Relaxed structures: Tl2Ga2Se3Te

The amount of Mg in Tl2Ga2Se3Te was varied, by putting it in place of one Tl atom (next to 3 Te and 1 Tl) in cells of 32 and 16 atoms. In each cell the atoms and the lattice relaxed.

Mg substituting for Tl (next to 3 Te and 1 Tl) in Tl2Ga2Se3Te (P3m1), 12.5% Mg, spin-polarized, relaxed in PBE+D3(BJ) (GPAW):
{"group": "P3m1", "cell": {"a": 7.941, "c": 16.468}, "sites": [["Ga", "1b", "1/3", "2/3", 0.4296], ["Ga", "1b", "1/3", "2/3", 0.5791], ["Ga", "3d", 0.334, 0.167, 0.5794], ["Ga", "3d", 0.334, 0.167, 0.4302], ["Mg", "1a", 0, 0, 0.0922], ["Se", "1a", 0, 0, 0.364], ["Se", "1a", 0, 0, 0.6446], ["Se", "1c", "2/3", "1/3", 0.8187], ["Se", "3d", 0.0004, 0.5002, 0.6451], ["Se", "3d", 0.1588, 0.3176, 0.8202], ["Se", "3d", 0.5003, 0.0006, 0.3633], ["Te", "1c", "2/3", "1/3", 0.177], ["Te", "3d", 0.1673, 0.3346, 0.1796], ["Tl", "1a", 0, 0, 0.9253], ["Tl", "3d", 0.0029, 0.5015, 0.0725], ["Tl", "3d", 0.0062, 0.5031, 0.8996]]}

Mg substituting for Tl (next to 3 Te and 1 Tl) in Tl2Ga2Se3Te (P3m1), 25% Mg, spin-polarized, relaxed in PBE+D3(BJ) (GPAW):
16
Lattice="1.9756 3.4218 0 1.9756 -3.4218 0 0 0 -32.7239" pbc="T T T"
Tl 1.976 1.141 -31.193
Se 0 0 -29.651
Se 1.976 1.141 -27.012
Ga 1.976 -1.141 -25.939
Ga 1.976 -1.141 -23.471
Se 1.976 1.141 -22.35
Te 0 0 -19.387
Tl 1.976 1.141 -17.673
Tl 1.976 1.141 -14.844
Se 0 0 -13.418
Se 1.976 1.141 -10.534
Ga 1.976 -1.141 -9.428
Ga 1.976 -1.141 -6.965
Se 1.976 1.141 -5.875
Te 0 0 -2.8
Mg 1.976 1.141 -1.25
